Relaxed structures: Ga2TeSe

Biaxial strain was applied to a sheet of Ga2TeSe in its plane. Positive strain is tensile. Only the atoms relaxed in the strained cells.

A sheet of Ga2TeSe, relaxed in PBEsol (Quantum ESPRESSO):
4
Lattice="3.897 0 0 -1.9485 3.3749 0 0 0 17.9096" pbc="T T F"
Te 1.949 1.125 6.515
Ga 0 2.25 7.861
Ga 0 2.25 10.288
Se 1.949 1.125 11.392

A sheet of Ga2TeSe, -0.5% biaxial strain in its plane, relaxed in PBE (GPAW):
4
Lattice="3.9606 0 0 -1.9803 3.43 0 0 0 17.9096" pbc="T T F"
Te 1.98 1.143 6.486
Ga 0 2.287 7.836
Ga 0 2.287 10.31
Se 1.98 1.143 11.425

A sheet of Ga2TeSe, -0.5% biaxial strain in its plane, relaxed in PBEsol (Quantum ESPRESSO):
4
Lattice="3.8801 0 0 -1.9401 3.3603 0 0 0 17.9096" pbc="T T F"
Te 1.94 1.12 6.507
Ga 0 2.24 7.861
Ga 0 2.24 10.288
Se 1.94 1.12 11.401

A sheet of Ga2TeSe, -0.5% biaxial strain in its plane, relaxed in r2SCAN (GPAW):
4
Lattice="3.9124 0 0 -1.9562 3.3882 0 0 0 17.9096" pbc="T T F"
Te 1.956 1.129 6.525
Ga 0 2.259 7.855
Ga 0 2.259 10.29
Se 1.956 1.129 11.387

A sheet of Ga2TeSe, +0.5% biaxial strain in its plane, relaxed in PBE (GPAW):
4
Lattice="4.0004 0 0 -2.0002 3.4645 0 0 0 17.9096" pbc="T T F"
Te 2 1.155 6.504
Ga 0 2.31 7.835
Ga 0 2.31 10.311
Se 2 1.155 11.407

A sheet of Ga2TeSe, +0.5% biaxial strain in its plane, relaxed in PBEsol (Quantum ESPRESSO):
4
Lattice="3.9191 0 0 -1.9596 3.3941 0 0 0 17.9096" pbc="T T F"
Te 1.96 1.131 6.525
Ga 0 2.263 7.86
Ga 0 2.263 10.289
Se 1.96 1.131 11.383

A sheet of Ga2TeSe, +0.5% biaxial strain in its plane, relaxed in r2SCAN (GPAW):
4
Lattice="3.9517 0 0 -1.9759 3.4223 0 0 0 17.9096" pbc="T T F"
Te 1.976 1.141 6.543
Ga 0 2.282 7.854
Ga 0 2.282 10.291
Se 1.976 1.141 11.369

A sheet of Ga2TeSe, +1% biaxial strain in its plane, relaxed in PBE (GPAW):
4
Lattice="4.0203 0 0 -2.0102 3.4817 0 0 0 17.9096" pbc="T T F"
Te 2.01 1.161 6.513
Ga 0 2.321 7.834
Ga 0 2.321 10.312
Se 2.01 1.161 11.398

A sheet of Ga2TeSe, +1% biaxial strain in its plane, relaxed in PBEsol (Quantum ESPRESSO):
4
Lattice="3.9386 0 0 -1.9693 3.411 0 0 0 17.9096" pbc="T T F"
Te 1.969 1.137 6.534
Ga 0 2.274 7.859
Ga 0 2.274 10.289
Se 1.969 1.137 11.374

A sheet of Ga2TeSe, +1% biaxial strain in its plane, relaxed in r2SCAN (GPAW):
4
Lattice="3.9714 0 0 -1.9857 3.4393 0 0 0 17.9096" pbc="T T F"
Te 1.986 1.146 6.551
Ga 0 2.293 7.853
Ga 0 2.293 10.291
Se 1.986 1.146 11.361
